Magnetic moments of NiGa2O4 (Imma)

The starting structure is Materials Project mp-35236.

Method
VASP relaxed the atoms and the lattice in PBE+U, with PBE PAW potentials (O, Ni_pv, Ga_d), a 520 eV cutoff, Gaussian smearing of 0.05 eV, U = 6.2 eV on Ni d and 5×5×3 k-points along the computed cell's own vectors. r2SCAN was run once at that geometry, with no U, from the same starting spins. The spins are collinear and spin–orbit coupling is left out, so no moment has an orbital part. An atom's moment is the part within a sphere round it, so the atoms' moments needn't add up to the cell's. In a test, such moments on V to Ni lay typically 0.2 to 0.4 μB from measured ordered moments. In a test, a search of spin orders like the one below ended with antiparallel spins for three in four known antiferromagnets, and with parallel ones for seven in eight ferromagnets.

Computing times, on virtual CPUs of a shared Intel Xeon server
Method | k-points | Work | Runs | Total CPU time
PBE+U (VASP) | 5×5×3 | 1 cell of 28 atoms, relaxed | 6 | 4.3 h
r2SCAN (VASP) | 5×5×3 | 1 cell of 28 atoms, fixed geometry | 1 | 2.3 h
A total includes any relaxation, mostly from another method's geometry, and further runs for band edges, spin states, other properties or references, whose cells and meshes can differ.

The PBE+U formation energy is against the pure elements, each relaxed by the same method but with no U on Ni. It includes the fitted corrections of Wang et al. (2021) that the Materials Project uses: −0.687 eV for each O and −2.541 eV for each Ni. In a test on known compounds, such values lay typically 0.05 eV per atom from measured enthalpies, and over 0.18 in one case of ten. It doesn't show whether the crystal is stable against other compounds.

Structure
The crystal is orthorhombic (Imma). Its 28-atom cell in fractional coordinates:
a, b, c = 5.869, 5.916, 10.275 Å; α, β, γ = 73.78°, 90°, 119.73°
O 0.3854 0.7708 0.8771
O 0.6271 0.2542 0.6354
O 0.3729 0.7458 0.3646
O 0.6146 0.2292 0.1229
O 0.8601 0.2488 0.8744
O 0.3887 0.2488 0.8744
O 0.6113 0.7512 0.1256
O 0.1399 0.7512 0.1256
O 0.8854 0.7708 0.3771
O 0.1271 0.2542 0.1354
O 0.8729 0.7458 0.8646
O 0.1146 0.2292 0.6229
O 0.3601 0.2488 0.3744
O 0.8887 0.2488 0.3744
O 0.1113 0.7512 0.6256
O 0.6399 0.7512 0.6256
Ni 0.25 0 0.25
Ni 0.25 0 0.75
Ni 0.75 0 0.75
Ni 0.75 0 0.25
Ga 0.8083 0.6165 0.0583
Ga 0.1917 0.3835 0.9417
Ga 0.5 0 0
Ga 0.25 0.5 0.25
Ga 0.3083 0.6165 0.5583
Ga 0.6917 0.3835 0.4417
Ga 0 0 0.5
Ga 0.75 0.5 0.75

Spin moments in μB, in the same order of atoms:
PBE+U: −0.06 −0.06 0.06 0.06 −0.03 −0.03 0.03 0.03 0.06 0.06 −0.06 −0.06 0.03 0.03 −0.03 −0.03 1.77 −1.77 −1.77 1.77 0.00 0.00 0.00 0.00 0.00 0.00 0.00 0.00
r2SCAN: −0.09 −0.09 0.09 0.09 −0.04 −0.04 0.04 0.04 0.09 0.09 −0.09 −0.09 0.04 0.04 −0.04 −0.04 1.66 −1.66 −1.66 1.66 0.00 0.00 0.00 −0.01 0.00 0.00 0.00 0.01

Results
Net spin moment of the 28-atom cell: PBE+U gives 0.00 μB, r2SCAN gives 0.00 μB
Formation energy: PBE+U gives −2.006 eV/atom
Volume: PBE+U gives 10.48 Å³ per atom

In PBE+U the state given has antiparallel spins that cancel, and a gap at the computed k-points. Its spins started with sizes of 3 μB on Ni. The cell was doubled to hold this order. The crystal was first relaxed from a start with parallel spins, and two other patterns of signs were then tried at that geometry. The lower lay 4 meV per atom of Ni below the first state, so it was relaxed in its turn and is the one given. The first had parallel spins, with a net moment of 8.00 μB for this cell. So small a difference leaves the true order open. The relaxation kept the symmetry of the atoms and their starting spins. Any distortions of under 0.02 Å were then averaged out.